Relaxed structures: GeC

In GeC, one Ge atom in 24 was replaced by Al, P or Co. All runs used one cell of 48 atoms, in which the atoms and the lattice relaxed.

Al substituting for Ge in GeC (P63mc), 1 in 24, relaxed in PBE:
{"group": "R3", "cell": {"a": 11.25, "c": 16.049}, "sites": [["Al", "3a", 0, 0, 0.6667], ["C", "3a", 0, 0, 0.2084], ["C", "3a", 0, 0, 0.5411], ["C", "3a", 0, 0, 0.875], ["C", "9b", 0, 0.1686, 0.7091], ["C", "9b", 0.0002, 0.5, 0.2088], ["C", "9b", 0.0003, 0.6668, 0.3753], ["C", "9b", 0.0003, 0.1663, 0.0417], ["C", "9b", 0.1665, 0.8332, 0.8753], ["C", "9b", 0.1666, 0.3336, 0.2085], ["C", "9b", 0.1667, 0.0003, 0.3748], ["Ge", "3a", 0, 0, 0.3332], ["Ge", "3a", 0, 0, 0.9994], ["Ge", "9b", 0.0001, 0.1651, 0.4998], ["Ge", "9b", 0.0001, 0.667, 0.5], ["Ge", "9b", 0.0002, 0.1669, 0.1664], ["Ge", "9b", 0.0012, 0.4998, 0.3336], ["Ge", "9b", 0.1662, 0.3345, 0.3335], ["Ge", "9b", 0.1662, 0.4993, 0.4988], ["Ge", "9b", 0.1665, 0.8331, 0.9999]]}

P substituting for Ge in GeC (P63mc), 1 in 24, relaxed in PBE:
{"group": "R3", "cell": {"a": 11.23, "c": 15.996}, "sites": [["C", "3a", 0, 0, 0.2084], ["C", "3a", 0, 0, 0.5505], ["C", "3a", 0, 0, 0.8761], ["C", "9b", 0.0001, 0.1548, 0.7055], ["C", "9b", 0.0003, 0.666, 0.7081], ["C", "9b", 0.0004, 0.5003, 0.8753], ["C", "9b", 0.0005, 0.5, 0.5412], ["C", "9b", 0.0014, 0.168, 0.3762], ["C", "9b", 0.1658, 0.4977, 0.7085], ["C", "9b", 0.1669, 0.8325, 0.5408], ["Ge", "3a", 0, 0, 0.0007], ["Ge", "3a", 0, 0, 0.3334], ["Ge", "9b", 0, 0.6671, 0.1662], ["Ge", "9b", 0.0002, 0.1674, 0.5015], ["Ge", "9b", 0.0003, 0.1649, 0.833], ["Ge", "9b", 0.0014, 0.5022, 0.3323], ["Ge", "9b", 0.1657, 0.8309, 0.333], ["Ge", "9b", 0.1658, 0.3334, 0.9998], ["Ge", "9b", 0.1666, 0.4996, 0.8334], ["P", "3a", 0, 0, 0.6665]]}

Co substituting for Ge in GeC (P63mc), 1 in 24, spin-polarized, relaxed in PBE:
{"group": "R3", "cell": {"a": 11.216, "c": 16.067}, "sites": [["C", "3a", 0, 0, 0.2082], ["C", "3a", 0, 0, 0.5418], ["C", "3a", 0, 0, 0.8771], ["C", "9b", 0, 0.1584, 0.709], ["C", "9b", 0.0005, 0.5004, 0.5418], ["C", "9b", 0.0008, 0.6674, 0.0418], ["C", "9b", 0.0015, 0.1689, 0.3747], ["C", "9b", 0.1661, 0.4979, 0.7089], ["C", "9b", 0.1665, 0.8332, 0.5417], ["C", "9b", 0.1669, 0.3338, 0.2082], ["Co", "3a", 0, 0, 0.6646], ["Ge", "3a", 0, 0, 0.0008], ["Ge", "3a", 0, 0, 0.3329], ["Ge", "9b", 0.0002, 0.4994, 0.6665], ["Ge", "9b", 0.0002, 0.6667, 0.1665], ["Ge", "9b", 0.0005, 0.1659, 0.5], ["Ge", "9b", 0.003, 0.5027, 0.3328], ["Ge", "9b", 0.1655, 0.0002, 0.8335], ["Ge", "9b", 0.1661, 0.4992, 0.8336], ["Ge", "9b", 0.1672, 0.8305, 0.3326]]}
